Relaxed structures: GaBO3

Biaxial strain was applied to GaBO3 in the (0001) plane. Positive strain is tensile. The atoms and the rest of the lattice relaxed, so that the only stress is the imposed one.

GaBO3 (R-3c), +1% biaxial strain in the (0001) plane, relaxed in PBEsol (VASP):
{"group": "R-3c", "cell": {"a": 4.636, "c": 14.062}, "sites": [["B", "6a", 0, 0, 0.25], ["Ga", "6b", 0, 0, 0], ["O", "18e", 0, 0.2992, 0.75]]}

GaBO3 (R-3c), +2% biaxial strain in the (0001) plane, relaxed in PBEsol (VASP):
{"group": "R-3c", "cell": {"a": 4.682, "c": 13.956}, "sites": [["B", "6a", 0, 0, 0.25], ["Ga", "6b", 0, 0, 0], ["O", "18e", 0, 0.2972, 0.75]]}

GaBO3 (R-3c), +3% biaxial strain in the (0001) plane, relaxed in PBEsol (VASP):
{"group": "R-3c", "cell": {"a": 4.728, "c": 13.857}, "sites": [["B", "6a", 0, 0, 0.25], ["Ga", "6b", 0, 0, 0], ["O", "18e", 0, 0.2952, 0.75]]}

GaBO3 (R-3c), +3% biaxial strain in the (0001) plane, other dimensions held, relaxed in PBEsol (VASP):
{"group": "R-3c", "cell": {"a": 4.728, "c": 14.172}, "sites": [["B", "6a", 0, 0, 0.25], ["Ga", "6b", 0, 0, 0], ["O", "18e", 0, 0.2956, 0.75]]}
